Relaxed structures: Al3B3N5P

In Al3B3N5P, every P atom was replaced by As or Sb. Each began in the structure of Al3B3N5P, and the atoms and the lattice relaxed within its symmetry.

Al3B3N5P (P3m1), unstable to distortion according to a learned potential, relaxed in rev-vdW-DF2 (VASP) (doubtful: the cell's symmetry or starting geometry may have kept it from a lower structure):
{"group": "P3m1", "cell": {"a": 2.984, "c": 19.003}, "sites": [["Al", "1b", "1/3", "2/3", 0.3493], ["Al", "1c", "2/3", "1/3", 0.5041], ["Al", "1c", "2/3", "1/3", 0.825], ["B", "1b", "1/3", "2/3", 0.665], ["B", "1b", "1/3", "2/3", 0.9843], ["B", "1c", "2/3", "1/3", 0.1798], ["N", "1a", 0, 0, 0.5054], ["N", "1a", 0, 0, 0.8248], ["N", "1c", "2/3", "1/3", 0.3498], ["N", "1c", "2/3", "1/3", 0.665], ["N", "1c", "2/3", "1/3", 0.9842], ["P", "1a", 0, 0, 0.1632]]}

Al3B3N5As (P3m1), held on the lattice of Al3B3N5P, relaxed in rev-vdW-DF2 (VASP) (doubtful: the cells may differ in a second way, such as a distortion that only some of them made, so their differences needn't come from the stated change):
{"group": "P3m1", "cell": {"a": 2.984, "c": 19.003}, "sites": [["Al", "1b", "1/3", "2/3", 0.3953], ["Al", "1c", "2/3", "1/3", 0.5206], ["Al", "1c", "2/3", "1/3", 0.7978], ["As", "1a", 0, 0, 0.2081], ["B", "1b", "1/3", "2/3", 0.619], ["B", "1b", "1/3", "2/3", 0.9682], ["B", "1c", "2/3", "1/3", 0.276], ["N", "1a", 0, 0, 0.4732], ["N", "1a", 0, 0, 0.7961], ["N", "1c", "2/3", "1/3", 0.3517], ["N", "1c", "2/3", "1/3", 0.6262], ["N", "1c", "2/3", "1/3", 0.9679]]}
